Relaxed structures: WCo3Si5

Biaxial strain was applied to WCo3Si5 in the (001) plane. Positive strain is tensile. Indices refer to the conventional cell of the ordered crystal (I-4m2). The atoms and the rest of the lattice relaxed, so that the only stress is the imposed one.

WCo3Si5 (I-4m2), -0.8% biaxial strain in the (001) plane, relaxed in r2SCAN:
{"group": "I-4m2", "cell": {"a": 3.775, "c": 16.481}, "sites": [["Co", "2b", 0, 0, 0.5], ["Co", "4e", 0, 0, 0.1665], ["Si", "2c", 0, 0.5, 0.25], ["Si", "4f", 0, 0.5, 0.0796], ["Si", "4f", 0, 0.5, 0.5824], ["W", "2d", 0, 0.5, 0.75]]}

WCo3Si5 (I-4m2), -0.8% biaxial strain in the (001) plane, relaxed in PBEsol:
{"group": "I-4m2", "cell": {"a": 3.769, "c": 16.465}, "sites": [["Co", "2b", 0, 0, 0.5], ["Co", "4e", 0, 0, 0.1663], ["Si", "2c", 0, 0.5, 0.25], ["Si", "4f", 0, 0.5, 0.0796], ["Si", "4f", 0, 0.5, 0.5827], ["W", "2d", 0, 0.5, 0.75]]}

WCo3Si5 (I-4m2), -0.8% biaxial strain in the (001) plane, relaxed in r2SCAN+rVV10:
{"group": "I-4m2", "cell": {"a": 3.768, "c": 16.454}, "sites": [["Co", "2b", 0, 0, 0.5], ["Co", "4e", 0, 0, 0.1665], ["Si", "2c", 0, 0.5, 0.25], ["Si", "4f", 0, 0.5, 0.0797], ["Si", "4f", 0, 0.5, 0.5824], ["W", "2d", 0, 0.5, 0.75]]}

WCo3Si5 (I-4m2), -0.8% biaxial strain in the (001) plane, relaxed in HSE06:
{"group": "I-4m2", "cell": {"a": 3.746, "c": 16.541}, "sites": [["Co", "2b", 0, 0, 0.5], ["Co", "4e", 0, 0, 0.167], ["Si", "2c", 0, 0.5, 0.25], ["Si", "4f", 0, 0.5, 0.0803], ["Si", "4f", 0, 0.5, 0.5832], ["W", "2d", 0, 0.5, 0.75]]}

WCo3Si5 (I-4m2), +0.8% biaxial strain in the (001) plane, relaxed in r2SCAN:
{"group": "I-4m2", "cell": {"a": 3.836, "c": 16.205}, "sites": [["Co", "2b", 0, 0, 0.5], ["Co", "4e", 0, 0, 0.1664], ["Si", "2c", 0, 0.5, 0.25], ["Si", "4f", 0, 0.5, 0.0794], ["Si", "4f", 0, 0.5, 0.5819], ["W", "2d", 0, 0.5, 0.75]]}

WCo3Si5 (I-4m2), +0.8% biaxial strain in the (001) plane, relaxed in PBEsol:
{"group": "I-4m2", "cell": {"a": 3.829, "c": 16.192}, "sites": [["Co", "2b", 0, 0, 0.5], ["Co", "4e", 0, 0, 0.1663], ["Si", "2c", 0, 0.5, 0.25], ["Si", "4f", 0, 0.5, 0.0794], ["Si", "4f", 0, 0.5, 0.5822], ["W", "2d", 0, 0.5, 0.75]]}

WCo3Si5 (I-4m2), +0.8% biaxial strain in the (001) plane, relaxed in r2SCAN+rVV10:
{"group": "I-4m2", "cell": {"a": 3.829, "c": 16.178}, "sites": [["Co", "2b", 0, 0, 0.5], ["Co", "4e", 0, 0, 0.1664], ["Si", "2c", 0, 0.5, 0.25], ["Si", "4f", 0, 0.5, 0.0795], ["Si", "4f", 0, 0.5, 0.5819], ["W", "2d", 0, 0.5, 0.75]]}

WCo3Si5 (I-4m2), +0.8% biaxial strain in the (001) plane, relaxed in HSE06:
{"group": "I-4m2", "cell": {"a": 3.807, "c": 16.286}, "sites": [["Co", "2b", 0, 0, 0.5], ["Co", "4e", 0, 0, 0.1671], ["Si", "2c", 0, 0.5, 0.25], ["Si", "4f", 0, 0.5, 0.0803], ["Si", "4f", 0, 0.5, 0.5828], ["W", "2d", 0, 0.5, 0.75]]}

WCo3Si5 (I-4m2), +1.6% biaxial strain in the (001) plane, relaxed in r2SCAN:
{"group": "I-4m2", "cell": {"a": 3.866, "c": 16.087}, "sites": [["Co", "2b", 0, 0, 0.5], ["Co", "4e", 0, 0, 0.1665], ["Si", "2c", 0, 0.5, 0.25], ["Si", "4f", 0, 0.5, 0.0794], ["Si", "4f", 0, 0.5, 0.5817], ["W", "2d", 0, 0.5, 0.75]]}

WCo3Si5 (I-4m2), +1.6% biaxial strain in the (001) plane, relaxed in PBEsol:
{"group": "I-4m2", "cell": {"a": 3.86, "c": 16.07}, "sites": [["Co", "2b", 0, 0, 0.5], ["Co", "4e", 0, 0, 0.1663], ["Si", "2c", 0, 0.5, 0.25], ["Si", "4f", 0, 0.5, 0.0794], ["Si", "4f", 0, 0.5, 0.582], ["W", "2d", 0, 0.5, 0.75]]}

WCo3Si5 (I-4m2), +1.6% biaxial strain in the (001) plane, relaxed in r2SCAN+rVV10:
{"group": "I-4m2", "cell": {"a": 3.859, "c": 16.06}, "sites": [["Co", "2b", 0, 0, 0.5], ["Co", "4e", 0, 0, 0.1665], ["Si", "2c", 0, 0.5, 0.25], ["Si", "4f", 0, 0.5, 0.0795], ["Si", "4f", 0, 0.5, 0.5816], ["W", "2d", 0, 0.5, 0.75]]}

WCo3Si5 (I-4m2), +1.6% biaxial strain in the (001) plane, relaxed in HSE06:
{"group": "I-4m2", "cell": {"a": 3.837, "c": 16.106}, "sites": [["Co", "2b", 0, 0, 0.5], ["Co", "4e", 0, 0, 0.1668], ["Si", "2c", 0, 0.5, 0.25], ["Si", "4f", 0, 0.5, 0.0798], ["Si", "4f", 0, 0.5, 0.5821], ["W", "2d", 0, 0.5, 0.75]]}

WCo3Si5 (I-4m2), +1.6% biaxial strain in the (001) plane, other dimensions held, relaxed in r2SCAN:
{"group": "I-4m2", "cell": {"a": 3.866, "c": 16.334}, "sites": [["Co", "2b", 0, 0, 0.5], ["Co", "4e", 0, 0, 0.1668], ["Si", "2c", 0, 0.5, 0.25], ["Si", "4f", 0, 0.5, 0.0792], ["Si", "4f", 0, 0.5, 0.5822], ["W", "2d", 0, 0.5, 0.75]]}

WCo3Si5 (I-4m2), +1.6% biaxial strain in the (001) plane, other dimensions held, relaxed in PBEsol:
{"group": "I-4m2", "cell": {"a": 3.86, "c": 16.322}, "sites": [["Co", "2b", 0, 0, 0.5], ["Co", "4e", 0, 0, 0.1667], ["Si", "2c", 0, 0.5, 0.25], ["Si", "4f", 0, 0.5, 0.0793], ["Si", "4f", 0, 0.5, 0.5826], ["W", "2d", 0, 0.5, 0.75]]}

WCo3Si5 (I-4m2), +1.6% biaxial strain in the (001) plane, other dimensions held, relaxed in r2SCAN+rVV10:
{"group": "I-4m2", "cell": {"a": 3.859, "c": 16.308}, "sites": [["Co", "2b", 0, 0, 0.5], ["Co", "4e", 0, 0, 0.1668], ["Si", "2c", 0, 0.5, 0.25], ["Si", "4f", 0, 0.5, 0.0793], ["Si", "4f", 0, 0.5, 0.5822], ["W", "2d", 0, 0.5, 0.75]]}

WCo3Si5 (I-4m2), +1.6% biaxial strain in the (001) plane, other dimensions held, relaxed in HSE06:
{"group": "I-4m2", "cell": {"a": 3.837, "c": 16.421}, "sites": [["Co", "2b", 0, 0, 0.5], ["Co", "4e", 0, 0, 0.1675], ["Si", "2c", 0, 0.5, 0.25], ["Si", "4f", 0, 0.5, 0.0803], ["Si", "4f", 0, 0.5, 0.5832], ["W", "2d", 0, 0.5, 0.75]]}
